Relaxed structures: InScO3

Films of InScO3 with (11-20) faces were cut to different thicknesses. Each has the bulk's composition, and bare surfaces. The in-plane lattice was held at the bulk's, and all atoms relaxed.

The (11-20) surface of InScO3 (R3c), 5.4 Å film, relaxed in PBEsol:
20
Lattice="7.8738 0.0002 0 -0.4625 5.7101 0 0 0 17.8799" pbc="T T F"
O 1.376 3.858 6.652
O 3.646 0.968 6.864
In 3.243 2.921 7.283
Sc 1.946 0.01 7.487
O 7.738 0.458 7.838
O 5.872 2.602 7.817
In 0.017 2.728 7.852
Sc 5.455 0.624 8.192
O 4.134 4.483 8.21
O 1.854 1.984 8.623
O 1.623 4.839 9.257
O 4.365 1.628 9.669
Sc 5.224 3.479 9.688
O 7.506 3.314 10.042
In -0.215 5.583 10.028
O 5.641 5.457 10.063
Sc 1.714 2.865 10.393
In 3.475 0.066 10.597
O 3.415 3.823 11.016
O 1.607 1.003 11.228
